Relaxed structures: KScZr2O6

In KScZr2O6, every Zr atom was replaced by Ti or Hf. Each began in the structure of KScZr2O6, and the atoms and the lattice relaxed within its symmetry.

KScZr2O6 (Amm2), unstable to distortion according to a learned potential, relaxed in LAK (VASP):
{"group": "Amm2", "cell": {"a": 8.258, "b": 5.752, "c": 6.078}, "sites": [["K", "2a", 0, 0, 0.018], ["O", "2a", 0, 0, 0.4931], ["O", "2b", 0.5, 0, 0.4592], ["O", "8f", 0.2878, 0.2268, 0.2098], ["Sc", "2b", 0.5, 0, 0.1361], ["Zr", "4c", 0.2493, 0, 0.5071]]}

KScTi2O6 (Amm2), unstable to distortion according to a learned potential, relaxed in LAK (VASP):
{"group": "Amm2", "cell": {"a": 7.722, "b": 5.478, "c": 5.72}, "sites": [["K", "2a", 0, 0, 0.0015], ["O", "2a", 0, 0, 0.4938], ["O", "2b", 0.5, 0, 0.462], ["O", "8f", 0.28, 0.2375, 0.217], ["Sc", "2b", 0.5, 0, 0.1108], ["Ti", "4c", 0.2478, 0, 0.5118]]}

KScHf2O6 (Amm2), unstable to distortion according to a learned potential, relaxed in LAK (VASP):
{"group": "Amm2", "cell": {"a": 8.17, "b": 5.688, "c": 5.975}, "sites": [["Hf", "4c", 0.2486, 0, 0.5031], ["K", "2a", 0, 0, 0.009], ["O", "2a", 0, 0, 0.496], ["O", "2b", 0.5, 0, 0.4622], ["O", "8f", 0.2853, 0.2289, 0.2137], ["Sc", "2b", 0.5, 0, 0.1315]]}

KScTi2O6 (Amm2), held on the lattice of KScZr2O6, relaxed in r2SCAN (VASP):
{"group": "Amm2", "cell": {"a": 8.225, "b": 5.716, "c": 6.007}, "sites": [["K", "2a", 0, 0, 0.021], ["O", "2a", 0, 0, 0.5041], ["O", "2b", 0.5, 0, 0.4548], ["O", "8f", 0.2826, 0.2418, 0.1977], ["Sc", "2b", 0.5, 0, 0.1396], ["Ti", "4c", 0.2465, 0, 0.5248]]}

KScTi2O6 (Amm2), held on the lattice of KScZr2O6, relaxed in LAK (VASP):
{"group": "Amm2", "cell": {"a": 8.258, "b": 5.752, "c": 6.078}, "sites": [["K", "2a", 0, 0, 0.027], ["O", "2a", 0, 0, 0.5037], ["O", "2b", 0.5, 0, 0.4547], ["O", "8f", 0.2832, 0.2405, 0.1964], ["Sc", "2b", 0.5, 0, 0.1394], ["Ti", "4c", 0.2472, 0, 0.5247]]}
